Magnetic moments of CsK2Ni2F9 (P63/mmc)

The starting structure is that of Cs3Fe2F9 (P63/mmc), with Fe replaced by Ni, and the Cs on one of its sites replaced by K.

Method
VASP relaxed the atoms and the lattice in PBE+U, with PBE PAW potentials (F, K_sv, Ni_pv, Cs_sv), a 520 eV cutoff, Gaussian smearing of 0.05 eV, U = 6.2 eV on Ni d and 4×4×2 k-points along the computed cell's own vectors. r2SCAN was run once at that geometry, with no U, from the same starting spins. The spins are collinear and spin–orbit coupling is left out, so no moment has an orbital part. An atom's moment is the part within a sphere round it, so the atoms' moments needn't add up to the cell's. In a test, such moments on V to Ni lay typically 0.2 to 0.4 μB from measured ordered moments. In a test, a search of spin orders like the one below ended with antiparallel spins for three in four known antiferromagnets, and with parallel ones for seven in eight ferromagnets.

Computing times, on virtual CPUs of a shared Intel Xeon server
Method | k-points | Work | Runs | Total CPU time
PBE+U (VASP) | 4×4×2 | 1 cell of 28 atoms, relaxed | 10 | 10 h
r2SCAN (VASP) | 4×4×2 | 1 cell of 28 atoms, fixed geometry | 1 | 88 min
A total includes any relaxation, mostly from another method's geometry, and further runs for band edges, spin states, other properties or references, whose cells and meshes can differ.

The PBE+U formation energy is against the pure elements, each relaxed by the same method but with no U on Ni. It includes the fitted corrections of Wang et al. (2021) that the Materials Project uses: −0.462 eV for each F and −2.541 eV for each Ni. In a test on known compounds, such values lay typically 0.05 eV per atom from measured enthalpies, and over 0.18 in one case of ten. It doesn't show whether the crystal is stable against other compounds.

Results
Property | Method and value
Net spin moment of the 28-atom cell | PBE+U gives 12.00 μB, r2SCAN gives 4.01 μB
Formation energy | PBE+U gives −2.444 eV/atom
Volume | PBE+U gives 16.73 Å³ per atom

In PBE+U the state given has parallel spins, and a gap at the computed k-points. Its spins started with sizes of 1 μB on Ni. The crystal was first relaxed from a start with parallel spins, and two other patterns of signs were then tried at that geometry. The first state is the one given. The nearest other had antiparallel spins that cancel, and lay within 1 meV per atom of Ni of it, above or below. So small a difference leaves the true order open. The relaxation kept the symmetry of the atoms and their starting spins. Any distortions of under 0.02 Å were then averaged out. r2SCAN reached another spin state than PBE+U did.

Structure
The crystal is hexagonal, P63/mmc (No. 194), with a = 6.110 Å, c = 14.488 Å. These and the sites are of the conventional cell, and the computed one has 28 atoms.

Element | Site | Position | Spin moment in PBE+U (μB) | Spin moment in r2SCAN (μB)
F | 6h | 0.1374, 0.2747, 1/4 | 0.14 | 0.00
F | 12k | 0.3060, 0.1530, 0.0895 | 0.15 | −0.01
K | 4f | 1/3, 2/3, 0.0550 | 0.00 | 0.00
Ni | 4e | 0, 0, 0.1516 | 2.29 | 1.01
Cs | 2d | 2/3, 1/3, 1/4 | 0.00 | 0.00